Relaxed structures: RuPt4

The outermost plane of Pt on both faces of a (001) film of RuPt4 was replaced by Ni, Pd or Au. The film has 10 atoms in its cell. They relaxed, at the in-plane lattice that an earlier step gave it.

A (001) film of RuPt4, about 14 Å thick ({110} on the underlying cubic axes), relaxed in PBEsol (VASP):
10
Lattice="3.8714 0 0 0 2.7488 0 0 0 25.3387" pbc="T T F"
Pt 1.936 1.374 6.606
Pt 0 0 7.883
Ru 1.936 1.374 9.235
Pt 0 0 10.574
Pt 1.936 1.374 11.938
Pt 0 0 13.4
Pt 1.936 1.374 14.765
Ru 0 0 16.103
Pt 1.936 1.374 17.456
Pt 0 0 18.732

A (001) film of RuPt4, about 14 Å thick ({110} on the underlying cubic axes), with Ni for the outermost Pt, relaxed in PBEsol (VASP):
10
Lattice="3.8714 0 0 0 2.7488 0 0 0 25.1261" pbc="T T F"
Ni 1.936 1.374 6.738
Pt 0 0 7.711
Ru 1.936 1.374 9.131
Pt 0 0 10.441
Pt 1.936 1.374 11.838
Pt 0 0 13.288
Pt 1.936 1.374 14.685
Ru 0 0 15.995
Pt 1.936 1.374 17.415
Ni 0 0 18.388

A (001) film of RuPt4, about 14 Å thick ({110} on the underlying cubic axes), with Pd for the outermost Pt, relaxed in PBEsol (VASP):
10
Lattice="3.8714 0 0 0 2.7488 0 0 0 25.1261" pbc="T T F"
Pd 1.936 1.374 6.487
Pt 0 0 7.781
Ru 1.936 1.374 9.127
Pt 0 0 10.466
Pt 1.936 1.374 11.836
Pt 0 0 13.29
Pt 1.936 1.374 14.66
Ru 0 0 15.999
Pt 1.936 1.374 17.345
Pd 0 0 18.639

A (001) film of RuPt4, about 14 Å thick ({110} on the underlying cubic axes), with Au for the outermost Pt, relaxed in PBEsol (VASP):
10
Lattice="3.8714 0 0 0 2.7488 0 0 0 25.1261" pbc="T T F"
Au 1.936 1.374 6.35
Pt 0 0 7.78
Ru 1.936 1.374 9.164
Pt 0 0 10.467
Pt 1.936 1.374 11.837
Pt 0 0 13.289
Pt 1.936 1.374 14.659
Ru 0 0 15.962
Pt 1.936 1.374 17.346
Au 0 0 18.776
